Relaxed structures: YScO3

In YScO3, every Sc atom was replaced by Al, Ti or Lu. Each began in the structure of YScO3, and the atoms and the lattice relaxed within its symmetry.

YTiO3 (P63/mmc), spin-polarized, unstable to distortion according to a learned potential, relaxed in PBE (VASP):
{"group": "P6_3/mmc", "cell": {"a": 3.51, "c": 12.109}, "sites": [["O", "2b", 0, 0, 0.25], ["O", "4f", "1/3", "2/3", 0.0853], ["Ti", "2c", "1/3", "2/3", 0.25], ["Y", "2a", 0, 0, 0]]}

YTiO3 (P63/mmc), held on the lattice of YScO3, spin-polarized, relaxed in PBE (VASP):
{"group": "P6_3/mmc", "cell": {"a": 3.582, "c": 12.39}, "sites": [["O", "2b", 0, 0, 0.25], ["O", "4f", "1/3", "2/3", 0.0856], ["Ti", "2c", "1/3", "2/3", 0.25], ["Y", "2a", 0, 0, 0]]}
